Crystal record: La2Ag2Hf3O10 (I4/mmm)

La2Ag2Hf3O10 was built from La2Ag2Ti3O10 (I4/mmm) by replacing Ti by Hf.

Quantum ESPRESSO relaxed the cell in LDA, with GBRV 1.5 ultrasoft LDA pseudopotentials, cutoffs of 50 Ry for the orbitals and 400 Ry for the density, and Gaussian smearing of 0.02 eV. That geometry also served for r2SCAN+rVV10 (VASP). A copy was also relaxed with the machine-learned potential MACE-MPA-0+D3(BJ).

Computing times, on virtual CPUs of a shared server
Method | k-points | One run
LDA (Quantum ESPRESSO) | 5×5×5 | 6.3 min on 8 CPUs
r2SCAN+rVV10 (VASP) | 5×5×5 | not given
MACE-MPA-0+D3(BJ) | n/a | 1 s on 1 CPU
One run is the wall time to compute the 17-atom cell from scratch, at fixed geometry with those k-points, plus any analysis of its bands, orbitals and charges, which differs between methods.

A machine-learned potential finds that this structure, once disturbed, distorts and gains at least 94 meV per atom.

data_La2Ag2Hf3O10
_symmetry_space_group_name_H-M 'I4/mmm'
_symmetry_Int_Tables_number 139
_cell_length_a 3.96
_cell_length_b 3.96
_cell_length_c 29.323
_cell_angle_alpha 90
_cell_angle_beta 90
_cell_angle_gamma 90
loop_
_atom_site_label
_atom_site_fract_x
_atom_site_fract_y
_atom_site_fract_z
O1 0 0 0.212
O2 0 0.5 0.1283
O3 0 0 0.0692
O4 0 0.5 0
Hf1 0 0 0.1468
Hf2 0 0 0
Ag1 0 0 0.2852
La1 0 0 0.4245

Hf has 6 O at 1.91 to 2.28 Å.

Method | Band gap (eV) | Formation energy (eV/atom) | Volume per atom (Å³) | Harmonic-mean electron mass (m_e)
LDA | 1.47 | −3.095 | 13.53 | 0.605
MACE-MPA-0+D3(BJ) | n/a | −3.026 | 14.30 | n/a
r2SCAN+rVV10 | 1.90 | n/a | n/a | n/a

In LDA the gap is indirect; the valence edge is mainly Ag d and O p.

At 0 K, MACE-MPA-0+D3(BJ) finds it unstable against strain.